Crystal record: Hf2Ta2VC5 (R3m)

The starting structure is that of TaC (Fm-3m), with 1/5 of the Ta replaced by V and 2/5 of the Ta replaced by Hf in one ordered arrangement.

How was it computed?
Structure relaxed by PBEsol in the program VASP. Relaxed separately: the machine-learned potential MACE-MPA-0.

Computing times, on virtual CPUs of a shared server
Method | k-points | One run
PBEsol (VASP) | 10×10×10 | 2.7 min on 6 CPUs
r2SCAN (VASP) | 10×10×10 | 2.4 min on 12 CPUs
MACE-MPA-0 | n/a | under 1 s on 1 CPU
One run is the wall time to compute the 10-atom cell from scratch, at fixed geometry with those k-points, plus any analysis of its bands, orbitals and charges, which differs between methods.

The density of states is a broadened average over interpolated bands, and can be 20% or more from the value at the Fermi level itself. The formation energy's elemental references include diamond-cubic C. The k-mesh alone can make changes of about 3% in the density of states, so its trend here is hardly resolved.

What does the calculation predict?
Property | Method and value
Formation energy (eV/atom) | PBEsol gives −0.782, MACE-MPA-0 gives −0.756
Bulk modulus (GPa) | MACE-MPA-0 gives 319
Density of states within 0.4 eV of E_F (states/eV per atom) | PBEsol gives 0.32

What is known of its stability?
At 0 K, MACE-MPA-0 finds no imaginary vibration in a supercell of 40 atoms.

Where are the atoms?
The crystal is trigonal (R3m). Its primitive cell in POSCAR format:
Hf2Ta2VC5
1.0
3.1507 0 0
-1.5753 -2.7286 0
0 1.8191 -12.7784
C V Hf Ta
5 1 2 2
Direct
0.8965 0.7929 0.6894
0.497 0.9941 0.4911
0.1046 0.2092 0.3138
0.7007 0.4013 0.102
0.3009 0.6018 0.9026
0.8013 0.6026 0.4039
0.5989 0.1977 0.7966
0.4034 0.8068 0.2101
0.0007 0.0014 0.0022
0.1961 0.3922 0.5883